Relaxed structures: YScAlN3

A uniaxial stress strained YScAlN3 along [1-100]. Positive strain is tensile. The atoms and the rest of the lattice relaxed, so that the only stress is the imposed one.

YScAlN3 (P3m1), relaxed in rev-vdW-DF2 (VASP):
{"group": "P3m1", "cell": {"a": 3.194, "c": 7.742}, "sites": [["Al", "1a", 0, 0, 0.3272], ["N", "1a", 0, 0, 0.8471], ["N", "1b", "1/3", "2/3", 0.47], ["N", "1c", "2/3", "1/3", 0.181], ["Sc", "1b", "1/3", "2/3", 0.0159], ["Y", "1c", "2/3", "1/3", 0.6588]]}

YScAlN3 (P3m1), +0.8% uniaxial strain along [1-100], relaxed in rev-vdW-DF2 (VASP):
{"group": "Cm", "cell": {"a": 5.576, "b": 3.184, "c": 7.734, "beta": 90.25}, "sites": [["Al", "2a", 0.3326, 0, 0.3272], ["N", "2a", 0.169, 0.5, 0.1809], ["N", "2a", 0.3343, 0, 0.847], ["N", "2a", 0.4973, 0.5, 0.4701], ["Sc", "2a", 0.0013, 0, 0.0159], ["Y", "2a", 0.1655, 0.5, 0.6588]]}

YScAlN3 (P3m1), +0.8% uniaxial strain along [1-100], relaxed in LAK (VASP):
{"group": "Cm", "cell": {"a": 5.609, "b": 3.202, "c": 7.801, "beta": 90.29}, "sites": [["Al", "2a", 0.3326, 0, 0.3271], ["N", "2a", 0.1694, 0.5, 0.1822], ["N", "2a", 0.3343, 0, 0.8471], ["N", "2a", 0.497, 0.5, 0.4687], ["Sc", "2a", 0.0014, 0, 0.0165], ["Y", "2a", 0.1654, 0.5, 0.6583]]}

YScAlN3 (P3m1), +1.6% uniaxial strain along [1-100], relaxed in rev-vdW-DF2 (VASP):
{"group": "Cm", "cell": {"a": 5.621, "b": 3.175, "c": 7.728, "beta": 90.53}, "sites": [["Al", "2a", 0.3318, 0, 0.3273], ["N", "2a", 0.1716, 0.5, 0.1807], ["N", "2a", 0.3353, 0, 0.8469], ["N", "2a", 0.4944, 0.5, 0.4703], ["Sc", "2a", 0.0026, 0, 0.016], ["Y", "2a", 0.1643, 0.5, 0.6589]]}

YScAlN3 (P3m1), +1.6% uniaxial strain along [1-100], relaxed in LAK (VASP):
{"group": "Cm", "cell": {"a": 5.654, "b": 3.191, "c": 7.794, "beta": 90.6}, "sites": [["Al", "2a", 0.3316, 0, 0.3272], ["N", "2a", 0.1723, 0.5, 0.1819], ["N", "2a", 0.3353, 0, 0.847], ["N", "2a", 0.494, 0.5, 0.4688], ["Sc", "2a", 0.0027, 0, 0.0167], ["Y", "2a", 0.1641, 0.5, 0.6584]]}

YScAlN3 (P3m1), +2.4% uniaxial strain along [1-100], relaxed in r2SCAN (VASP):
{"group": "Cm", "cell": {"a": 5.665, "b": 3.163, "c": 7.742, "beta": 90.93}, "sites": [["Al", "2a", 0.3305, 0, 0.3274], ["N", "2a", 0.175, 0.5, 0.1814], ["N", "2a", 0.3365, 0, 0.8465], ["N", "2a", 0.4909, 0.5, 0.47], ["Sc", "2a", 0.0041, 0, 0.0161], ["Y", "2a", 0.163, 0.5, 0.6586]]}

YScAlN3 (P3m1), +2.4% uniaxial strain along [1-100], relaxed in PBEsol (Quantum ESPRESSO):
{"group": "Cm", "cell": {"a": 5.64, "b": 3.152, "c": 7.679, "beta": 90.81}, "sites": [["Al", "2a", 0.3308, 0, 0.3273], ["N", "2a", 0.1739, 0.5, 0.1796], ["N", "2a", 0.3364, 0, 0.847], ["N", "2a", 0.4918, 0.5, 0.4707], ["Sc", "2a", 0.0037, 0, 0.0162], ["Y", "2a", 0.1633, 0.5, 0.6592]]}

YScAlN3 (P3m1), +2.4% uniaxial strain along [1-100], relaxed in rev-vdW-DF2 (VASP):
{"group": "Cm", "cell": {"a": 5.665, "b": 3.165, "c": 7.722, "beta": 90.83}, "sites": [["Al", "2a", 0.3307, 0, 0.3274], ["N", "2a", 0.1743, 0.5, 0.1803], ["N", "2a", 0.3364, 0, 0.8467], ["N", "2a", 0.4916, 0.5, 0.4704], ["Sc", "2a", 0.0039, 0, 0.016], ["Y", "2a", 0.1632, 0.5, 0.6591]]}

YScAlN3 (P3m1), +2.4% uniaxial strain along [1-100], relaxed in LAK (VASP):
{"group": "Cm", "cell": {"a": 5.698, "b": 3.181, "c": 7.789, "beta": 90.94}, "sites": [["Al", "2a", 0.33, 0, 0.3274], ["N", "2a", 0.1754, 0.5, 0.1815], ["N", "2a", 0.3365, 0, 0.8468], ["N", "2a", 0.491, 0.5, 0.4689], ["Sc", "2a", 0.004, 0, 0.0169], ["Y", "2a", 0.163, 0.5, 0.6586]]}

YScAlN3 (P3m1), +2.4% uniaxial strain along [1-100], other dimensions held, relaxed in r2SCAN (VASP):
{"group": "Cm", "cell": {"a": 5.665, "b": 3.194, "c": 7.759, "beta": 90.0}, "sites": [["Al", "2a", 0.3316, 0, 0.6726], ["N", "2a", 0.1713, 0.5, 0.8185], ["N", "2a", 0.3352, 0, 0.1536], ["N", "2a", 0.4948, 0.5, 0.5297], ["Sc", "2a", 0.0024, 0, 0.984], ["Y", "2a", 0.1647, 0.5, 0.3414]]}

YScAlN3 (P3m1), +2.4% uniaxial strain along [1-100], other dimensions held, relaxed in PBEsol (Quantum ESPRESSO):
{"group": "Cm", "cell": {"a": 5.639, "b": 3.18, "c": 7.701, "beta": 90.0}, "sites": [["Al", "2a", 0.3317, 0, 0.6727], ["N", "2a", 0.1708, 0.5, 0.8204], ["N", "2a", 0.3352, 0, 0.1531], ["N", "2a", 0.4952, 0.5, 0.5291], ["Sc", "2a", 0.0022, 0, 0.984], ["Y", "2a", 0.1648, 0.5, 0.3408]]}

YScAlN3 (P3m1), +2.4% uniaxial strain along [1-100], other dimensions held, relaxed in rev-vdW-DF2 (VASP):
{"group": "Cm", "cell": {"a": 5.665, "b": 3.194, "c": 7.742, "beta": 90.0}, "sites": [["Al", "2a", 0.3317, 0, 0.6726], ["N", "2a", 0.171, 0.5, 0.8196], ["N", "2a", 0.3352, 0, 0.1534], ["N", "2a", 0.4951, 0.5, 0.5293], ["Sc", "2a", 0.0023, 0, 0.9841], ["Y", "2a", 0.1648, 0.5, 0.3409]]}

YScAlN3 (P3m1), +2.4% uniaxial strain along [1-100], other dimensions held, relaxed in LAK (VASP):
{"group": "Cm", "cell": {"a": 5.698, "b": 3.213, "c": 7.808, "beta": 90.0}, "sites": [["Al", "2a", 0.331, 0, 0.6727], ["N", "2a", 0.1717, 0.5, 0.8184], ["N", "2a", 0.3351, 0, 0.1532], ["N", "2a", 0.4945, 0.5, 0.5308], ["Sc", "2a", 0.0034, 0, 0.9835], ["Y", "2a", 0.1643, 0.5, 0.3415]]}
